Computed properties of PuS (Pm-3m)

PuS was built from PuTe (Pm-3m) by replacing Te by S.

Structure relaxed by PBEsol in our DFT code. Relaxed separately: the hybrid HSE06 (our DFT code).

Computing times, on virtual CPUs of a shared AMD EPYC server
Method | k-points | One run
PBEsol (our DFT code) | 10×10×10 | 8.1 s on 1 CPU
mBEEF (VASP) | 10×10×10 | not given
r2SCAN (VASP) | 10×10×10 | not given
HSE06 (our DFT code) | 8×8×8 | 58 s on 4 CPUs
One run is the wall time to compute the 2-atom cell from scratch, at fixed geometry with those k-points, plus any analysis of its bands, orbitals and charges, which differs between methods.

The formation energy's elemental references include the S8 molecule. In compounds of U, Np and Pu the orbital moment opposes the spin and is usually the larger, so a spin moment doesn't compare with a measured moment. Several 5f metals to which DFT gives moments, such as δ-Pu and UAl2, really have no magnetic order. Spin-orbit coupling is strong in a 5f shell, and a method leaves it out unless its name or settings say otherwise. Energies that count from Pu use its fcc form with parallel spins, and not the stable α phase. PBEsol: Without a Hubbard U, the 5f levels lie too near the Fermi level, and PBEsol's volumes for magnetic 5f compounds are typically 4 to 5% below the measured ones. HSE06: A partly filled 5f shell can settle in one of several states, which need not be the lowest, nor the same in every cell. HSE06 tends to make a metal's bands too wide and its moments too large, so a GGA is often nearer to measurement. Bulk PuS was computed with parallel spins. At its relaxed geometry under PBEsol, the lower of two antiparallel starts ends about 135 meV per magnetic atom higher, and no other order was tried.

data_PuS
_symmetry_space_group_name_H-M 'Pm-3m'
_symmetry_Int_Tables_number 221
_cell_length_a 3.374
_cell_length_b 3.374
_cell_length_c 3.374
_cell_angle_alpha 90
_cell_angle_beta 90
_cell_angle_gamma 90
loop_
_atom_site_label
_atom_site_fract_x
_atom_site_fract_y
_atom_site_fract_z
S1 0.5 0.5 0.5
Pu1 0 0 0

Method | Formation energy (eV/atom) | Spin moment per atom (μB) | Volume per atom (Å³) | Bulk modulus (GPa)
PBEsol | −1.744 | 2.92 | 19.20 | 94
HSE06 | n/a | 3.00 | 20.93 | n/a

It has no band gap in PBEsol, and the states at the Fermi level are mainly Pu f. It has none in HSE06 either. The machine-learned potential SevenNet-l3i5 disagrees on the bulk modulus, giving 46 GPa.

A sample of this composition has been made, with a cell that fits Fm-3m (quoted by Lander et al., 1995).

At 0 K, PBEsol finds no imaginary vibration at the zone centre, though the machine-learned potential SevenNet-l3i5 finds a vibration that is very soft or unstable.